Relaxed structures: MgAu2F8

In MgAu2F8, one F atom in 24 (site 1 of 3) was replaced by O, S or Cl. All runs used one cell of 33 atoms, in which the atoms and the lattice relaxed.

O substituting for F (site 1 of 3) in MgAu2F8 (C2/m), 1 in 24, spin-polarized, relaxed in HSE06+D3 (VASP):
33
Lattice="0 -6.4741 0 -3.5801 3.2371 -5.2485 9.8187 0 -5.6643" pbc="T T T"
F 4.794 -3.237 -9.596
F 5.41 0 -9.516
O 6.807 -3.237 -6.956
Au 8.708 -3.237 -6.977
F 8.782 -5.179 -6.862
F 8.782 -1.295 -6.862
F 6.185 0 -6.916
F 1.722 -3.237 -6.775
Au 4.285 0 -6.807
F 4.342 -4.541 -6.7
Au -0.18 -3.237 -6.681
F 4.342 -1.934 -6.7
F 2.346 0 -6.693
F -0.126 -1.304 -6.581
F -0.126 1.304 -6.581
Mg 5.338 -3.237 -5.485
Mg 0.884 0 -5.382
F 6.385 -4.54 -4.331
F 6.385 -1.934 -4.331
F 3.893 -3.237 -4.178
F 1.902 -1.303 -4.183
Au 6.437 0 -4.224
F 1.902 1.303 -4.183
Au 1.949 -3.237 -4.072
F -2.559 -1.933 -4.076
F -0.569 0 -4.08
F 4.537 0 -4.119
F -2.559 1.933 -4.076
F 0.05 -3.237 -3.985
Au -2.51 0 -3.973
F 0.816 -3.237 -1.377
F 1.459 0 -1.33
Mg 0.003 0 -0.017

O substituting for F (site 1 of 3) in MgAu2F8 (C2/m), 1 in 24, spin-polarized, relaxed in rVV10 (our DFT code):
33
Lattice="0 -6.5304 0 -3.57 3.2652 -5.1721 9.8821 0 -5.6422" pbc="T T T"
F 4.91 -3.265 -9.422
F 5.461 0 -9.442
O 6.813 -3.265 -6.97
Au 8.717 -3.265 -6.963
F 6.267 0 -6.874
F 8.804 -5.253 -6.847
F 8.804 -1.278 -6.847
Au 4.321 0 -6.792
F 4.36 -4.552 -6.686
F 1.774 -3.265 -6.704
F 4.36 -1.978 -6.686
F 2.337 0 -6.706
Au -0.174 -3.265 -6.638
F -0.138 -1.286 -6.536
F -0.138 1.286 -6.536
Mg 5.399 -3.265 -5.454
Mg 0.918 0 -5.326
F 6.466 -4.552 -4.268
F 6.466 -1.978 -4.268
Au 6.497 0 -4.163
F 3.986 -3.265 -4.081
F 1.97 -1.286 -4.111
F 4.549 0 -4.093
F 1.97 1.286 -4.111
Au 1.999 -3.265 -3.999
F -2.506 -1.978 -3.985
F -2.506 1.978 -3.985
F 0.053 -3.265 -3.938
Au -2.474 0 -3.881
F -0.489 0 -3.947
F 0.809 -3.265 -1.366
F 1.41 0 -1.395
Mg 0 0 -0.007

O substituting for F (site 1 of 3) in MgAu2F8 (C2/m), 1 in 24, spin-polarized, relaxed in r2SCAN+D3(BJ) (our DFT code):
33
Lattice="0 -6.4551 0 -3.4888 3.2276 -5.1164 9.7839 0 -5.6687" pbc="T T T"
F 4.875 -3.228 -9.439
F 5.443 0 -9.402
Au 8.675 -3.228 -6.971
F 8.75 -5.176 -6.869
O 6.787 -3.228 -6.939
F 8.75 -1.279 -6.869
F 6.223 0 -6.875
Au 4.315 0 -6.764
F 4.356 -4.515 -6.668
F 1.797 -3.228 -6.681
F 4.356 -1.94 -6.668
Au -0.112 -3.228 -6.585
F 2.371 0 -6.638
F -0.075 -1.287 -6.495
F -0.075 1.287 -6.495
Mg 5.35 -3.228 -5.449
Mg 0.937 0 -5.295
F 6.387 -4.514 -4.283
F 6.387 -1.941 -4.283
Au 6.421 0 -4.188
F 3.929 -3.228 -4.111
F 1.951 -1.286 -4.093
F 4.512 0 -4.083
F 1.951 1.286 -4.093
Au 1.981 -3.228 -3.992
F -0.487 0 -3.958
F 0.074 -3.228 -3.902
F -2.467 -1.94 -3.942
F -2.467 1.94 -3.942
Au -2.433 0 -3.847
F 0.826 -3.228 -1.371
F 1.43 0 -1.359
Mg 0.002 0 -0.013

S substituting for F (site 1 of 3) in MgAu2F8 (C2/m), 1 in 24, spin-polarized, relaxed in HSE06+D3 (VASP):
33
Lattice="0 -6.4934 0 -3.5844 3.2467 -5.3549 10.0125 0 -5.9097" pbc="T T T"
F 4.921 -3.247 -10.09
F 5.589 0 -9.904
S 6.839 -3.247 -7.554
F 9.086 -5.196 -7.251
F 9.086 -1.297 -7.251
F 6.236 0 -7.114
F 1.826 -3.247 -6.89
Au 4.342 0 -6.9
F 4.386 -4.56 -6.769
Au -0.075 -3.247 -6.811
F 4.386 -1.933 -6.769
F -0.017 -1.315 -6.714
F 2.414 0 -6.749
F -0.017 1.315 -6.714
Mg 5.372 -3.247 -5.487
Mg 0.917 0 -5.475
F 6.518 -4.558 -4.47
F 6.518 -1.935 -4.47
Au 6.586 0 -4.409
F -2.575 -1.932 -4.29
F 1.931 -1.31 -4.261
F 1.931 1.31 -4.261
F -2.575 1.932 -4.29
F 3.93 -3.247 -4.213
Au -2.53 0 -4.164
F -0.585 0 -4.25
F 4.699 0 -4.169
F 0.078 -3.247 -4.086
Au 1.977 -3.247 -4.142
Au -0.966 -3.247 -1.451
F 1.016 -3.247 -1.439
F 1.566 0 -1.378
Mg 0.03 0 -0.137

S substituting for F (site 1 of 3) in MgAu2F8 (C2/m), 1 in 24, spin-polarized, relaxed in rVV10 (our DFT code):
33
Lattice="0 -6.5627 0 -3.5649 3.2814 -5.2512 10.0845 0 -5.8767" pbc="T T T"
F 5.038 -3.281 -9.869
F 5.646 0 -9.766
S 6.87 -3.281 -7.511
Au 9.107 -3.281 -7.314
F 9.139 -5.278 -7.213
F 9.139 -1.285 -7.213
F 6.35 0 -7.088
Au 4.405 0 -6.889
F 4.437 -4.58 -6.754
Au -0.043 -3.281 -6.752
F 1.906 -3.281 -6.819
F 4.437 -1.983 -6.754
F -0.002 -1.305 -6.66
F 2.431 0 -6.747
F -0.002 1.305 -6.66
Mg 5.4 -3.281 -5.417
Mg 0.962 0 -5.406
F 6.582 -4.578 -4.401
F 6.582 -1.985 -4.401
Au 6.626 0 -4.34
F -2.522 -1.978 -4.157
F 1.987 -1.298 -4.172
F 1.987 1.298 -4.172
F -2.522 1.978 -4.157
Au 2.007 -3.281 -4.052
F 4.002 -3.281 -4.086
F -0.506 0 -4.105
F 4.682 0 -4.147
F 0.062 -3.281 -4.021
Au -2.494 0 -4.034
F 1.054 -3.281 -1.427
F 1.536 0 -1.428
Mg 0.031 0 -0.116

S substituting for F (site 1 of 3) in MgAu2F8 (C2/m), 1 in 24, spin-polarized, relaxed in r2SCAN+D3(BJ) (our DFT code):
33
Lattice="0 -6.4829 0 -3.474 3.2414 -5.2118 9.9942 0 -5.9459" pbc="T T T"
F 5.007 -3.241 -9.973
F 5.649 0 -9.79
S 6.854 -3.241 -7.52
F 6.301 0 -7.113
Au 4.401 0 -6.879
F 4.424 -4.541 -6.757
F 1.935 -3.241 -6.814
F 4.424 -1.941 -6.757
Au 0.026 -3.241 -6.718
F 2.469 0 -6.694
F 0.068 -1.303 -6.638
F 0.068 1.303 -6.638
Mg 5.375 -3.241 -5.463
Mg 0.988 0 -5.394
F 6.511 -4.54 -4.439
F 6.511 -1.943 -4.439
Au 6.559 0 -4.397
F 3.967 -3.241 -4.157
F 1.984 -1.297 -4.175
F 1.984 1.297 -4.175
Au 2.01 -3.241 -4.069
F -2.469 -1.938 -4.142
F -0.495 0 -4.14
F 4.664 0 -4.145
F -2.469 1.938 -4.142
F 0.104 -3.241 -4.002
Au -2.444 0 -4.025
Au -0.928 -3.241 -1.433
F 1.062 -3.241 -1.444
F 1.553 0 -1.395
F -0.894 -5.198 -1.347
F -0.894 -1.285 -1.347
Mg 0.032 0 -0.124

Cl substituting for F (site 1 of 3) in MgAu2F8 (C2/m), 1 in 24, relaxed in HSE06+D3 (VASP):
33
Lattice="0 -6.4802 0 -3.5822 3.2401 -5.3306 10.0379 0 -5.9037" pbc="T T T"
F 4.952 -3.24 -10.06
F 5.632 0 -9.877
Cl 6.872 -3.24 -7.492
F 9.133 -5.178 -7.238
F 9.133 -1.302 -7.238
F 6.223 0 -7.09
F 1.812 -3.24 -6.87
Au 4.333 0 -6.895
F 4.369 -4.546 -6.76
Au -0.088 -3.24 -6.786
F 4.369 -1.935 -6.76
F -0.035 -1.308 -6.685
F 2.4 0 -6.749
F -0.035 1.308 -6.685
Mg 5.384 -3.24 -5.525
Mg 0.927 0 -5.455
F 6.537 -4.543 -4.495
F 6.537 -1.937 -4.495
Au 6.611 0 -4.424
F 1.961 -1.305 -4.254
F 1.961 1.305 -4.254
F 3.962 -3.24 -4.218
F -2.554 -1.931 -4.245
F -0.564 0 -4.204
F 4.724 0 -4.18
F -2.554 1.931 -4.245
F 0.113 -3.24 -4.071
Au 2.012 -3.24 -4.143
Au -2.51 0 -4.107
Au -0.945 -3.24 -1.433
F 0.996 -3.24 -1.431
F 1.553 0 -1.37
Mg 0.034 0 -0.109

Cl substituting for F (site 1 of 3) in MgAu2F8 (C2/m), 1 in 24, relaxed in rVV10 (our DFT code):
33
Lattice="0 -6.5377 0 -3.5648 3.2688 -5.2312 10.1184 0 -5.8777" pbc="T T T"
F 5.075 -3.269 -9.865
F 5.7 0 -9.743
Cl 6.902 -3.269 -7.449
F 9.19 -5.252 -7.218
F 9.19 -1.286 -7.218
F 6.326 0 -7.043
Au 4.388 0 -6.874
F 1.886 -3.269 -6.797
F 2.41 0 -6.755
F 4.401 -4.558 -6.734
Au -0.061 -3.269 -6.737
F 4.401 -1.98 -6.734
F -0.024 -1.293 -6.64
F -0.024 1.293 -6.64
Mg 5.43 -3.269 -5.461
Mg 0.97 0 -5.394
F 6.613 -4.557 -4.411
F 6.613 -1.981 -4.411
Au 6.666 0 -4.35
F 2.027 -1.288 -4.173
F 2.027 1.288 -4.173
Au 2.056 -3.269 -4.061
F 4.05 -3.269 -4.096
F -2.497 -1.975 -4.134
F -0.487 0 -4.073
F 4.729 0 -4.146
F -2.497 1.975 -4.134
F 0.11 -3.269 -4.02
Au -2.476 0 -3.988
Au -0.948 -3.269 -1.426
F 1.042 -3.269 -1.429
F 1.519 0 -1.437
Mg 0.035 0 -0.1

Cl substituting for F (site 1 of 3) in MgAu2F8 (C2/m), 1 in 24, relaxed in r2SCAN+D3(BJ) (our DFT code):
33
Lattice="0 -6.4638 0 -3.4765 3.2319 -5.1802 10.0204 0 -5.9243" pbc="T T T"
F 5.043 -3.232 -9.915
F 5.693 0 -9.744
Cl 6.878 -3.232 -7.446
F 6.279 0 -7.061
Au 4.382 0 -6.855
F 1.91 -3.232 -6.777
F 4.396 -4.522 -6.729
Au 0.003 -3.232 -6.687
F 4.396 -1.942 -6.729
F 2.445 0 -6.689
F 0.041 -1.293 -6.6
F 0.041 1.293 -6.6
Mg 5.393 -3.232 -5.484
Mg 0.994 0 -5.366
F 6.538 -4.521 -4.444
F 6.538 -1.943 -4.444
Au 6.593 0 -4.393
F 2.018 -1.289 -4.161
F 2.018 1.289 -4.161
Au 2.051 -3.232 -4.061
F 4.006 -3.232 -4.145
F -2.448 -1.937 -4.097
F -0.475 0 -4.086
F 4.7 0 -4.144
F -2.448 1.937 -4.097
F 0.144 -3.232 -3.986
Au -2.425 0 -3.965
Au -0.907 -3.232 -1.417
F 1.041 -3.232 -1.437
F 1.533 0 -1.397
F -0.883 -5.177 -1.34
F -0.883 -1.287 -1.34
Mg 0.035 0 -0.102
